CsSrBiBr6 (P312)

The starting structure is a calculated one from the Alexandria database (agm005085752).

Structure relaxed by r2SCAN in our DFT code. Also run on that structure: the hybrid HSE06 (our DFT code). Relaxed separately: PBEsol (our DFT code).

Computing times, on virtual CPUs of a shared AMD EPYC server
Method | k-points | One run
r2SCAN (our DFT code) | 4×4×4 | 58 s on 1 CPU
PBEsol (our DFT code) | 4×4×4 | 22 s on 1 CPU
r2SCAN+D4 (our DFT code) | 4×4×4 | 44 s on 1 CPU
TASK (GPAW) | 4×4×4 | not given
HISS (our DFT code) | 2×2×2 | 46 s on 1 CPU
HSE06 (our DFT code) | 2×2×2 | 36 s on 1 CPU
HSE06+BSE (VASP) | 4×4×3 | not given
One run is the wall time to compute the 9-atom cell from scratch, at fixed geometry with those k-points, plus any analysis of its bands, orbitals and charges, which differs between methods. The time of a method with +BSE in its name includes its semilocal bands and screening, but not the run whose gap it borrows.

Spin-orbit coupling is left out of the properties listed below, though the crystal holds Bi. The formation energy's elemental references include the Br2 molecule.

The crystal is trigonal (P312). Its primitive cell in extended XYZ format, in Å:
9
Lattice="0 -6.6906 3.8628 0 6.6906 3.8628 -7.8678 0 0" pbc="T T T"
Br -5.619 -2.431 1.535
Br -5.619 -4.146 5.201
Br -5.619 -0.114 4.853
Br -2.249 -2.431 6.191
Br -2.249 -4.146 2.525
Br -2.249 -0.114 2.873
Sr -3.934 2.23 3.863
Cs 0 0 0
Bi -3.934 -2.23 3.863

Cs has 6 Br at 3.65 Å; Sr has 6 Br at 3.05 Å; Bi has 6 Br at 2.88 Å.

At 0 K, r2SCAN finds a vibration that is very soft or unstable, though local-orbital PBEsol in the program CP2K finds no imaginary vibration at the zone centre.

Property | r2SCAN | HSE06 | PBEsol
Band gap (eV) | 4.03 | 4.48 | 3.60
Formation energy (eV/atom) | −1.770 | n/a | −1.601
Volume per atom (Å³) | 45.19 | n/a | 43.68
Bulk modulus (GPa) | n/a | n/a | 9
Harmonic-mean electron mass (m_e) | 1.126 | n/a | 1.016
Long-wavelength refractive index | 1.70 | n/a | 1.77

In r2SCAN the gap is nearly direct; the valence edge is mainly Br p; the conduction edge is mainly Bi p and Br p. TASK in the program GPAW disagrees on the harmonic-mean electron mass, giving 1.859 m_e. Excitons were added by the Bethe-Salpeter equation (HSE06+BSE, in VASP), on PBEsol bands moved rigidly to the gap of HSE06. In tests, such excitons' binding energies lay up to 35% above those of published calculations. The ions are held still. In a polar crystal their screening weakens the real binding, at times severalfold if it is well under 1 eV. The equation's k-mesh and limited bands can put its refractive index 5% off, or 10% near the absorption edge. HSE06's gap is often 1 to 3 eV too narrow in a wide-gap crystal, and about 1 eV in a thin film, which puts the excitons too low by as much, and an index up to 15% too high. In HSE06+BSE, the lowest direct exciton's binding energy is 1.28 eV, the lowest bright exciton's energy is 3.22 eV and the mean refractive index at 589 nm is 2.05. The binding energy counts from the smallest direct gap, and that exciton is bright.